Relaxed structures: Fe2CoMn3Ni2

In Fe2CoMn3Ni2, every Co atom was replaced by Ru, Rh or Pt. Each began in the structure of Fe2CoMn3Ni2, and the atoms and the lattice relaxed within its symmetry.

Fe2RuMn3Ni2 (R3m), spin-polarized, relaxed in r2SCAN (doubtful):
{"group": "R3m", "cell": {"a": 2.669, "c": 50.092}, "sites": [["Fe", "3a", 0, 0, 0.4972], ["Fe", "3a", 0, 0, 0.9995], ["Mn", "3a", 0, 0, 0.2539], ["Mn", "3a", 0, 0, 0.3745], ["Mn", "3a", 0, 0, 0.8727], ["Ni", "3a", 0, 0, 0.1254], ["Ni", "3a", 0, 0, 0.6272], ["Ru", "3a", 0, 0, 0.7496]]}

Fe2RhMn3Ni2 (R3m), spin-polarized, relaxed in r2SCAN (doubtful):
{"group": "R3m", "cell": {"a": 2.677, "c": 50.226}, "sites": [["Fe", "3a", 0, 0, 0.4972], ["Fe", "3a", 0, 0, 0.9991], ["Mn", "3a", 0, 0, 0.2538], ["Mn", "3a", 0, 0, 0.3743], ["Mn", "3a", 0, 0, 0.8726], ["Ni", "3a", 0, 0, 0.1259], ["Ni", "3a", 0, 0, 0.6268], ["Rh", "3a", 0, 0, 0.7501]]}

Fe2PtMn3Ni2 (R3m), spin-polarized, relaxed in r2SCAN (doubtful):
{"group": "R3m", "cell": {"a": 2.697, "c": 50.458}, "sites": [["Fe", "3a", 0, 0, 0.4979], ["Fe", "3a", 0, 0, 0.9984], ["Mn", "3a", 0, 0, 0.2539], ["Mn", "3a", 0, 0, 0.373], ["Mn", "3a", 0, 0, 0.8729], ["Ni", "3a", 0, 0, 0.1269], ["Ni", "3a", 0, 0, 0.6266], ["Pt", "3a", 0, 0, 0.7503]]}

Fe2PtMn3Ni2 (R3m), held on the lattice of Fe2CoMn3Ni2, spin-polarized, relaxed in PBEsol:
{"group": "R3m", "cell": {"a": 2.436, "c": 48.009}, "sites": [["Fe", "3a", 0, 0, 0.0011], ["Fe", "3a", 0, 0, 0.4974], ["Mn", "3a", 0, 0, 0.1235], ["Mn", "3a", 0, 0, 0.6299], ["Mn", "3a", 0, 0, 0.7505], ["Ni", "3a", 0, 0, 0.3759], ["Ni", "3a", 0, 0, 0.8712], ["Pt", "3a", 0, 0, 0.2505]]}

Fe2PtMn3Ni2 (R3m), held on the lattice of Fe2CoMn3Ni2, spin-polarized, relaxed in r2SCAN (doubtful):
{"group": "R3m", "cell": {"a": 2.615, "c": 49.451}, "sites": [["Fe", "3a", 0, 0, 0.499], ["Fe", "3a", 0, 0, 0.9979], ["Mn", "3a", 0, 0, 0.2527], ["Mn", "3a", 0, 0, 0.3725], ["Mn", "3a", 0, 0, 0.8742], ["Ni", "3a", 0, 0, 0.1275], ["Ni", "3a", 0, 0, 0.6258], ["Pt", "3a", 0, 0, 0.7504]]}
